Relaxed structures: CuI2Br

In CuI2Br, a fraction x of the Br atoms was replaced by Cl. Every composition used one cell of 8 atoms with 2 of these sites, and the atoms and the lattice relaxed.

CuI2Br (P21/m), relaxed in PBEsol (GPAW):
{"group": "P2_1/m", "cell": {"a": 4.052, "b": 11.999, "c": 5.289, "beta": 103.79}, "sites": [["Br", "2e", 0.4946, 0.75, 0.3722], ["Cu", "2e", 0.085, 0.25, 0.8961], ["I", "4f", 0.1685, 0.0786, 0.187]]}

CuI2Br (P21/m), relaxed in TM (VASP):
{"group": "P2_1/m", "cell": {"a": 4.04, "b": 11.854, "c": 5.185, "beta": 101.18}, "sites": [["Br", "2e", 0.4548, 0.75, 0.3758], ["Cu", "2e", 0.1087, 0.25, 0.9006], ["I", "4f", 0.1699, 0.0757, 0.1875]]}

CuI2Br (P21/m), relaxed in LDA (SIESTA):
{"group": "P2_1/m", "cell": {"a": 3.917, "b": 11.593, "c": 5.079, "beta": 101.75}, "sites": [["Br", "2e", 0.4213, 0.75, 0.3778], ["Cu", "2e", 0.1558, 0.25, 0.9016], ["I", "4f", 0.1908, 0.0754, 0.2002]]}

Cu2I4BrCl (Pm), relaxed in PBEsol (GPAW):
{"group": "Pm", "cell": {"a": 4.004, "b": 12.022, "c": 5.164, "beta": 103.41}, "sites": [["Br", "1a", 0.509, 0, 0.6162], ["Cl", "1b", 0.4909, 0.5, 0.3672], ["Cu", "1a", 0.0872, 0, 0.8936], ["Cu", "1b", 0.9279, 0.5, 0.1272], ["I", "2c", 0.1664, 0.1729, 0.1836], ["I", "2c", 0.8261, 0.3326, 0.8143]]}

Cu2I4BrCl (Pm), relaxed in LDA (SIESTA):
{"group": "Pm", "cell": {"a": 3.89, "b": 11.627, "c": 4.951, "beta": 101.67}, "sites": [["Br", "1a", 0.5787, 0, 0.611], ["Cl", "1b", 0.423, 0.5, 0.375], ["Cu", "1a", 0.1546, 0, 0.8986], ["Cu", "1b", 0.8602, 0.5, 0.1278], ["I", "2c", 0.1874, 0.1767, 0.1952], ["I", "2c", 0.8043, 0.3309, 0.7985]]}

CuI2Cl (P21/m), relaxed in PBEsol (GPAW):
{"group": "P2_1/m", "cell": {"a": 3.962, "b": 12.053, "c": 5.031, "beta": 103.19}, "sites": [["Cl", "2e", 0.4915, 0.75, 0.3796], ["Cu", "2e", 0.0706, 0.25, 0.8688], ["I", "4f", 0.1706, 0.0814, 0.1822]]}

CuI2Cl (P21/m), relaxed in LDA (SIESTA):
{"group": "P2_1/m", "cell": {"a": 3.87, "b": 11.701, "c": 4.804, "beta": 101.43}, "sites": [["Cl", "2e", 0.4277, 0.75, 0.3888], ["Cu", "2e", 0.1319, 0.25, 0.866], ["I", "4f", 0.1902, 0.0793, 0.1952]]}
